Relaxed structures: FeSi

A uniaxial stress strained FeSi along [001]. Positive strain is tensile. The atoms and the rest of the lattice relaxed, so that the only stress is the imposed one.

FeSi (P213), relaxed in revPBE (SIESTA):
{"group": "P2_13", "cell": {"a": 4.474}, "sites": [["Fe", "4a", 0.1365, 0.1365, 0.1365], ["Si", "4a", 0.1589, 0.3411, 0.6589]]}

FeSi (P213), +0.8% uniaxial strain along [001], relaxed in PBE (VASP):
{"group": "P2_12_12_1", "cell": {"a": 4.438, "b": 4.439, "c": 4.483}, "sites": [["Fe", "4a", 0.1367, 0.136, 0.1359], ["Si", "4a", 0.1591, 0.3411, 0.6599]]}

FeSi (P213), +1.6% uniaxial strain along [001], relaxed in PBE (VASP):
{"group": "P2_12_12_1", "cell": {"a": 4.429, "b": 4.43, "c": 4.519}, "sites": [["Fe", "4a", 0.1369, 0.1356, 0.1353], ["Si", "4a", 0.1589, 0.3415, 0.6607]]}

FeSi (P213), +2.4% uniaxial strain along [001], relaxed in PBE (VASP):
{"group": "P2_12_12_1", "cell": {"a": 4.42, "b": 4.422, "c": 4.555}, "sites": [["Fe", "4a", 0.1372, 0.1352, 0.1348], ["Si", "4a", 0.1588, 0.342, 0.6615]]}

FeSi (P213), +2.4% uniaxial strain along [001], relaxed in PBEsol (GPAW):
{"group": "P2_12_12_1", "cell": {"a": 4.395, "b": 4.397, "c": 4.529}, "sites": [["Fe", "4a", 0.1379, 0.1362, 0.1357], ["Si", "4a", 0.1584, 0.342, 0.661]]}

FeSi (P213), +2.4% uniaxial strain along [001], relaxed in r2SCAN (VASP):
{"group": "P2_12_12_1", "cell": {"a": 4.379, "b": 4.381, "c": 4.51}, "sites": [["Fe", "4a", 0.1379, 0.1357, 0.1354], ["Si", "4a", 0.1587, 0.3424, 0.661]]}

FeSi (P213), +2.4% uniaxial strain along [001], relaxed in revPBE (SIESTA):
{"group": "P2_12_12_1", "cell": {"a": 4.449, "b": 4.451, "c": 4.582}, "sites": [["Fe", "4a", 0.1365, 0.135, 0.1348], ["Si", "4a", 0.1583, 0.342, 0.6612]]}

FeSi (P213), +2.4% uniaxial strain along [001], other dimensions held, relaxed in PBE (VASP):
{"group": "P2_12_12_1", "cell": {"a": 4.448, "b": 4.448, "c": 4.555}, "sites": [["Fe", "4a", 0.1364, 0.1347, 0.1344], ["Si", "4a", 0.1592, 0.3416, 0.6615]]}
